Relaxed structures: Ba2TaNbO6

In Ba2TaNbO6, every Ta atom was replaced by Ti, Zr or Sn. Each began in the structure of Ba2TaNbO6, and the atoms and the lattice relaxed within its symmetry.

Ba2TaNbO6 (P4/mmm), relaxed in r2SCAN (VASP):
{"group": "P4/mmm", "cell": {"a": 5.8, "c": 4.098}, "sites": [["Ba", "2f", 0, 0.5, 0], ["Nb", "1b", 0, 0, 0.5], ["O", "1a", 0, 0, 0], ["O", "1c", 0.5, 0.5, 0], ["O", "4k", 0.2533, 0.2533, 0.5], ["Ta", "1d", 0.5, 0.5, 0.5]]}

Ba2TaNbO6 (P4/mmm), relaxed in PBEsol (VASP):
{"group": "P4/mmm", "cell": {"a": 5.761, "c": 4.074}, "sites": [["Ba", "2f", 0, 0.5, 0], ["Nb", "1b", 0, 0, 0.5], ["O", "1a", 0, 0, 0], ["O", "1c", 0.5, 0.5, 0], ["O", "4k", 0.2522, 0.2522, 0.5], ["Ta", "1d", 0.5, 0.5, 0.5]]}

Ba2TaNbO6 (P4/mmm), relaxed in N12 (VASP):
{"group": "P4/mmm", "cell": {"a": 5.749, "c": 4.065}, "sites": [["Ba", "2f", 0, 0.5, 0], ["Nb", "1b", 0, 0, 0.5], ["O", "1a", 0, 0, 0], ["O", "1c", 0.5, 0.5, 0], ["O", "4k", 0.2531, 0.2531, 0.5], ["Ta", "1d", 0.5, 0.5, 0.5]]}

Ba2TiNbO6 (P4/mmm), relaxed in r2SCAN (VASP):
{"group": "P4/mmm", "cell": {"a": 5.726, "c": 4.058}, "sites": [["Ba", "2f", 0, 0.5, 0], ["Nb", "1b", 0, 0, 0.5], ["O", "1a", 0, 0, 0], ["O", "1c", 0.5, 0.5, 0], ["O", "4k", 0.2498, 0.2498, 0.5], ["Ti", "1d", 0.5, 0.5, 0.5]]}

Ba2TiNbO6 (P4/mmm), relaxed in N12 (VASP):
{"group": "P4/mmm", "cell": {"a": 5.678, "c": 4.025}, "sites": [["Ba", "2f", 0, 0.5, 0], ["Nb", "1b", 0, 0, 0.5], ["O", "1a", 0, 0, 0], ["O", "1c", 0.5, 0.5, 0], ["O", "4k", 0.2495, 0.2495, 0.5], ["Ti", "1d", 0.5, 0.5, 0.5]]}

Ba2ZrNbO6 (P4/mmm), relaxed in r2SCAN (VASP):
{"group": "P4/mmm", "cell": {"a": 5.873, "c": 4.153}, "sites": [["Ba", "2f", 0, 0.5, 0], ["Nb", "1b", 0, 0, 0.5], ["O", "1a", 0, 0, 0], ["O", "1c", 0.5, 0.5, 0], ["O", "4k", 0.2448, 0.2448, 0.5], ["Zr", "1d", 0.5, 0.5, 0.5]]}

Ba2ZrNbO6 (P4/mmm), relaxed in N12 (VASP):
{"group": "P4/mmm", "cell": {"a": 5.823, "c": 4.118}, "sites": [["Ba", "2f", 0, 0.5, 0], ["Nb", "1b", 0, 0, 0.5], ["O", "1a", 0, 0, 0], ["O", "1c", 0.5, 0.5, 0], ["O", "4k", 0.2449, 0.2449, 0.5], ["Zr", "1d", 0.5, 0.5, 0.5]]}

Ba2NbSnO6 (P4/mmm), unstable to distortion according to a learned potential, relaxed in r2SCAN (VASP):
{"group": "P4/mmm", "cell": {"a": 5.851, "c": 4.12}, "sites": [["Ba", "2f", 0, 0.5, 0], ["Nb", "1b", 0, 0, 0.5], ["O", "1a", 0, 0, 0], ["O", "1c", 0.5, 0.5, 0], ["O", "4k", 0.2482, 0.2482, 0.5], ["Sn", "1d", 0.5, 0.5, 0.5]]}

Ba2NbSnO6 (P4/mmm), unstable to distortion according to a learned potential, relaxed in PBEsol (VASP):
{"group": "P4/mmm", "cell": {"a": 5.947, "c": 4.132}, "sites": [["Ba", "2f", 0, 0.5, 0], ["Nb", "1b", 0, 0, 0.5], ["O", "1a", 0, 0, 0], ["O", "1c", 0.5, 0.5, 0], ["O", "4k", 0.2347, 0.2347, 0.5], ["Sn", "1d", 0.5, 0.5, 0.5]]}

Ba2NbSnO6 (P4/mmm), unstable to distortion according to a learned potential, relaxed in N12 (VASP):
{"group": "P4/mmm", "cell": {"a": 5.954, "c": 4.13}, "sites": [["Ba", "2f", 0, 0.5, 0], ["Nb", "1b", 0, 0, 0.5], ["O", "1a", 0, 0, 0], ["O", "1c", 0.5, 0.5, 0], ["O", "4k", 0.2326, 0.2326, 0.5], ["Sn", "1d", 0.5, 0.5, 0.5]]}
